Relaxed structures: Cd2Zn2STe3

In Cd2Zn2STe3, a fraction x of the Te atoms was replaced by Se. Every composition used one cell of 8 atoms with 3 of these sites, and the atoms and the lattice relaxed.

Cd2Zn2STe3 (Amm2), relaxed in r2SCAN+SOC (our DFT code):
{"group": "Amm2", "cell": {"a": 4.367, "b": 8.637, "c": 12.418}, "sites": [["Cd", "2b", 0.5, 0, 0.4843], ["Cd", "2b", 0.5, 0, 0.9999], ["S", "2a", 0, 0, 0.365], ["Te", "2a", 0, 0, 0.8635], ["Te", "4e", 0.5, 0.2477, 0.6367], ["Zn", "4d", 0, 0.2301, 0.257]]}

Cd2Zn2STe3 (Amm2), relaxed in LDA (CP2K):
{"group": "Amm2", "cell": {"a": 4.304, "b": 8.51, "c": 12.215}, "sites": [["Cd", "2b", 0.5, 0, 0.4854], ["Cd", "2b", 0.5, 0, 0.9991], ["S", "2a", 0, 0, 0.3652], ["Te", "2a", 0, 0, 0.8621], ["Te", "4e", 0.5, 0.2483, 0.6369], ["Zn", "4d", 0, 0.2292, 0.2571]]}

Cd2Zn2STe2Se (Pm), relaxed in HSE06 (our DFT code):
{"group": "Pm", "cell": {"a": 7.461, "b": 4.289, "c": 7.467, "beta": 110.21}, "sites": [["Cd", "1b", 0.4975, 0.5, 0.5211], ["Cd", "1b", 0.9938, 0.5, 0.9822], ["S", "1a", 0.3647, 0, 0.636], ["Se", "1b", 0.8846, 0.5, 0.609], ["Te", "1a", 0.8656, 0, 0.1375], ["Te", "1b", 0.3869, 0.5, 0.1194], ["Zn", "1a", 0.0175, 0, 0.5199], ["Zn", "1a", 0.4894, 0, 0.9749]]}

Cd2Zn2STe2Se (Pm), relaxed in PBEsol (our DFT code):
{"group": "Pm", "cell": {"a": 7.376, "b": 4.241, "c": 7.378, "beta": 110.28}, "sites": [["Cd", "1b", 0.4975, 0.5, 0.5222], ["Cd", "1b", 0.9925, 0.5, 0.9806], ["S", "1a", 0.3648, 0, 0.6369], ["Se", "1b", 0.8849, 0.5, 0.6066], ["Te", "1a", 0.8653, 0, 0.1383], ["Te", "1b", 0.3868, 0.5, 0.1194], ["Zn", "1a", 0.019, 0, 0.5205], ["Zn", "1a", 0.4892, 0, 0.9755]]}

Cd2Zn2STe2Se (Pm), relaxed in r2SCAN+SOC (our DFT code):
{"group": "Pm", "cell": {"a": 7.444, "b": 4.274, "c": 7.445, "beta": 110.4}, "sites": [["Cd", "1b", 0.4975, 0.5, 0.5225], ["Cd", "1b", 0.9931, 0.5, 0.9805], ["S", "1a", 0.364, 0, 0.6376], ["Se", "1b", 0.8852, 0.5, 0.6068], ["Te", "1a", 0.8654, 0, 0.1375], ["Te", "1b", 0.3872, 0.5, 0.1194], ["Zn", "1a", 0.0181, 0, 0.5197], ["Zn", "1a", 0.4894, 0, 0.976]]}

Cd2Zn2STe2Se (Pm), relaxed in LDA (CP2K):
{"group": "Pm", "cell": {"a": 7.328, "b": 4.215, "c": 7.329, "beta": 110.34}, "sites": [["Cd", "1b", 0.02, 0.5, 0.0091], ["Cd", "1b", 0.4784, 0.5, 0.5012], ["S", "1a", 0.3622, 0, 0.6353], ["Se", "1b", 0.3941, 0.5, 0.114], ["Te", "1a", 0.8608, 0, 0.1353], ["Te", "1b", 0.8816, 0.5, 0.6142], ["Zn", "1a", 0.0242, 0, 0.5111], ["Zn", "1a", 0.4786, 0, 0.9798]]}

Cd2Zn2STeSe2 (Amm2), relaxed in PBEsol (our DFT code):
{"group": "Amm2", "cell": {"a": 4.152, "b": 8.31, "c": 11.89}, "sites": [["Cd", "2b", 0.5, 0, 0.012], ["Cd", "2b", 0.5, 0, 0.4913], ["S", "2a", 0, 0, 0.3623], ["Se", "4e", 0.5, 0.2453, 0.6366], ["Te", "2a", 0, 0, 0.8634], ["Zn", "4d", 0, 0.2325, 0.2489]]}

Cd2Zn2STeSe2 (Amm2), relaxed in r2SCAN (our DFT code):
{"group": "Amm2", "cell": {"a": 4.182, "b": 8.37, "c": 12.003}, "sites": [["Cd", "2b", 0.5, 0, 0.0122], ["Cd", "2b", 0.5, 0, 0.4913], ["S", "2a", 0, 0, 0.3615], ["Se", "4e", 0.5, 0.2455, 0.6368], ["Te", "2a", 0, 0, 0.8638], ["Zn", "4d", 0, 0.2332, 0.2488]]}

Cd2Zn2SSe3 (Amm2), relaxed in PBEsol (our DFT code):
{"group": "Amm2", "cell": {"a": 4.086, "b": 8.122, "c": 11.69}, "sites": [["Cd", "2b", 0.5, 0, 0.0002], ["Cd", "2b", 0.5, 0, 0.493], ["S", "2a", 0, 0, 0.3637], ["Se", "2a", 0, 0, 0.8628], ["Se", "4e", 0.5, 0.2483, 0.6372], ["Zn", "4d", 0, 0.2418, 0.2529]]}

Cd2Zn2SSe3 (Amm2), relaxed in r2SCAN (our DFT code):
{"group": "Amm2", "cell": {"a": 4.113, "b": 8.176, "c": 11.792}, "sites": [["Cd", "2b", 0.5, 0, 0.0002], ["Cd", "2b", 0.5, 0, 0.4932], ["S", "2a", 0, 0, 0.3632], ["Se", "2a", 0, 0, 0.8628], ["Se", "4e", 0.5, 0.2484, 0.6375], ["Zn", "4d", 0, 0.2422, 0.2528]]}

Cd2Zn2SSe3 (Amm2), relaxed in r2SCAN+SOC (our DFT code):
{"group": "Amm2", "cell": {"a": 4.113, "b": 8.176, "c": 11.79}, "sites": [["Cd", "2b", 0.5, 0, 0.0002], ["Cd", "2b", 0.5, 0, 0.4932], ["S", "2a", 0, 0, 0.3633], ["Se", "2a", 0, 0, 0.8629], ["Se", "4e", 0.5, 0.2484, 0.6374], ["Zn", "4d", 0, 0.2421, 0.2528]]}

Cd2Zn2SSe3 (Amm2), relaxed in LDA (CP2K):
{"group": "Amm2", "cell": {"a": 4.056, "b": 8.059, "c": 11.611}, "sites": [["Cd", "2b", 0.5, 0, 0.4941], ["Cd", "2b", 0.5, 0, 0.9997], ["S", "2a", 0, 0, 0.3631], ["Se", "2a", 0, 0, 0.8622], ["Se", "4e", 0.5, 0.2489, 0.6376], ["Zn", "4d", 0, 0.2415, 0.2529]]}
